Relaxed structures: Li2CuO2

In Li2CuO2, one O atom in 12 was replaced by N, S or Se. All runs used one cell of 30 atoms, in which the atoms and the lattice relaxed.

N substituting for O in Li2CuO2 (C2/m), 1 in 12, spin-polarized, relaxed in r2SCAN:
30
Lattice="6.4041 0 -0.025 1.9896 4.2134 5.1046 1.9896 -4.2134 5.1046" pbc="T T T"
Cu 0.007 0 0.009
O 3.589 0 1.281
Li 4.861 -1.412 1.796
Li 1.685 0 1.826
Li 4.861 1.412 1.796
Li 6.702 -1.393 3.257
Li 3.572 0 3.276
Li 6.702 1.393 3.257
O 1.627 -2.796 3.81
O 4.835 -1.415 3.768
O 4.835 1.415 3.768
O 1.627 2.796 3.81
N 1.639 0 3.895
Cu 5.19 -2.808 5.087
Cu 8.386 -1.4 5.069
Cu 5.22 0 5.074
Cu 8.386 1.4 5.069
Cu 5.19 2.808 5.087
O 8.761 -2.803 6.383
O 5.542 -1.407 6.408
O 8.746 0 6.397
O 5.542 1.407 6.408
O 8.761 2.803 6.383
Li 3.658 -1.414 6.915
Li 6.835 0 6.897
Li 3.658 1.414 6.915
Li 5.524 -1.422 8.374
Li 8.694 0 8.378
Li 5.524 1.422 8.374
O 6.805 0 8.878

N substituting for O in Li2CuO2 (C2/m), 1 in 12, spin-polarized, relaxed in PBEsol:
30
Lattice="6.4862 0 -0.0365 2.0058 4.2006 5.0741 2.0058 -4.2006 5.0741" pbc="T T T"
Cu 0.003 0 0.006
O 3.611 0 1.279
Li 4.927 -1.407 1.758
Li 1.702 0 1.785
Li 4.927 1.407 1.758
Li 6.77 -1.394 3.247
Li 6.77 1.394 3.247
Li 3.608 0 3.262
O 4.897 -1.408 3.734
O 4.897 1.408 3.734
O 1.653 -2.767 3.782
O 1.653 2.767 3.782
N 1.669 0 3.86
Cu 8.485 -1.384 5.031
Cu 5.275 0 5.04
Cu 8.485 1.384 5.031
Cu 5.249 -2.8 5.051
Cu 5.249 2.8 5.051
O 8.847 -2.776 6.338
O 8.831 0 6.336
O 8.847 2.776 6.338
O 5.595 -1.403 6.371
O 5.595 1.403 6.371
Li 6.909 0 6.84
Li 3.709 -1.425 6.856
Li 3.709 1.425 6.856
Li 5.573 -1.419 8.344
Li 8.789 0 8.345
Li 5.573 1.419 8.344
O 6.896 0 8.809

S substituting for O in Li2CuO2 (C2/m), 1 in 12, spin-polarized, relaxed in r2SCAN:
30
Lattice="6.4492 0 -0.0018 2.0223 4.3213 5.2119 2.0223 -4.3213 5.2119" pbc="T T T"
Cu 6.404 0 0.03
O 3.666 0 1.264
Li 1.7 0 1.649
Li 4.882 -1.462 1.819
Li 4.882 1.462 1.819
Li 6.675 -1.686 3.29
Li 3.786 0 3.268
Li 6.675 1.686 3.29
O 1.642 -2.942 3.919
O 4.868 -1.471 3.876
S 1.591 0 3.896
O 4.868 1.471 3.876
O 1.642 2.942 3.919
Cu 5.253 -2.876 5.199
Cu 5.292 0 5.181
Cu 5.253 2.876 5.199
Cu 8.482 -1.534 5.319
Cu 8.482 1.534 5.319
O 5.613 -1.44 6.523
O 5.613 1.44 6.523
O 8.842 -2.902 6.575
O 8.842 2.902 6.575
O 8.855 0 6.653
Li 3.736 -1.401 7.088
Li 6.922 0 7.071
Li 3.736 1.401 7.088
Li 5.578 -1.444 8.59
Li 8.817 0 8.597
Li 5.578 1.444 8.59
O 6.885 0 9.111

S substituting for O in Li2CuO2 (C2/m), 1 in 12, spin-polarized, relaxed in PBEsol:
30
Lattice="6.5435 0 -0.0164 2.0401 4.3019 5.1724 2.0401 -4.3019 5.1724" pbc="T T T"
Cu 6.494 0 0.021
O 3.707 0 1.256
Li 1.745 0 1.597
Li 4.95 -1.457 1.777
Li 4.95 1.457 1.777
Li 3.838 0 3.249
Li 6.746 -1.667 3.274
Li 6.746 1.667 3.274
O 4.939 -1.462 3.83
O 4.939 1.462 3.83
O 1.67 -2.918 3.89
S 1.64 0 3.859
O 1.67 2.918 3.89
Cu 5.356 0 5.137
Cu 5.319 -2.862 5.153
Cu 5.319 2.862 5.153
Cu 8.591 -1.525 5.266
Cu 8.591 1.525 5.266
O 8.943 -2.893 6.518
O 5.671 -1.433 6.48
O 5.671 1.433 6.48
O 8.943 2.893 6.518
O 8.949 0 6.576
Li 3.79 -1.403 7.013
Li 7.001 0 6.99
Li 3.79 1.403 7.013
Li 5.643 -1.441 8.538
Li 8.901 0 8.54
Li 5.643 1.441 8.538
O 6.976 0 9.022

Se substituting for O in Li2CuO2 (C2/m), 1 in 12, spin-polarized, relaxed in r2SCAN:
30
Lattice="6.4902 0 -0.0023 2.0347 4.3468 5.2458 2.0347 -4.3468 5.2458" pbc="T T T"
Cu 6.424 0 0.043
O 3.708 0 1.251
Li 1.726 0 1.582
Li 4.903 -1.478 1.82
Li 4.903 1.478 1.82
Li 6.684 -1.766 3.296
Li 3.867 0 3.273
Li 6.684 1.766 3.296
O 4.898 -1.49 3.904
Se 1.582 0 3.891
O 4.898 1.49 3.904
O 1.651 -2.974 3.958
O 1.651 2.974 3.958
Cu 5.292 -2.891 5.229
Cu 5.333 0 5.211
Cu 5.292 2.891 5.229
Cu 8.544 -1.573 5.386
Cu 8.544 1.573 5.386
O 8.889 -2.933 6.632
O 5.642 -1.449 6.561
O 5.642 1.449 6.561
O 8.889 2.933 6.632
O 8.913 0 6.72
Li 3.77 -1.399 7.138
Li 6.965 0 7.113
Li 3.77 1.399 7.138
Li 5.609 -1.454 8.66
Li 8.878 0 8.66
Li 5.609 1.454 8.66
O 6.934 0 9.176

Se substituting for O in Li2CuO2 (C2/m), 1 in 12, spin-polarized, relaxed in PBEsol:
30
Lattice="6.5837 0 -0.0186 2.0509 4.3247 5.1959 2.0509 -4.3247 5.1959" pbc="T T T"
Cu 6.511 0 0.041
O 3.754 0 1.242
Li 1.783 0 1.504
Li 4.97 -1.469 1.778
Li 4.97 1.469 1.778
Li 3.91 0 3.247
Li 6.739 -1.759 3.275
Li 6.739 1.759 3.275
O 4.959 -1.478 3.849
Se 1.61 0 3.83
O 4.959 1.478 3.849
O 1.677 -2.935 3.93
O 1.677 2.935 3.93
Cu 5.36 -2.873 5.173
Cu 5.397 0 5.156
Cu 5.36 2.873 5.173
Cu 8.648 -1.558 5.321
Cu 8.648 1.558 5.321
O 5.703 -1.441 6.51
O 5.703 1.441 6.51
O 8.999 -2.917 6.569
O 9.003 0 6.603
O 8.999 2.917 6.569
Li 3.829 -1.412 7.045
Li 7.035 0 7.02
Li 3.829 1.412 7.045
Li 5.676 -1.448 8.59
Li 8.958 0 8.587
Li 5.676 1.448 8.59
O 7.029 0 9.062
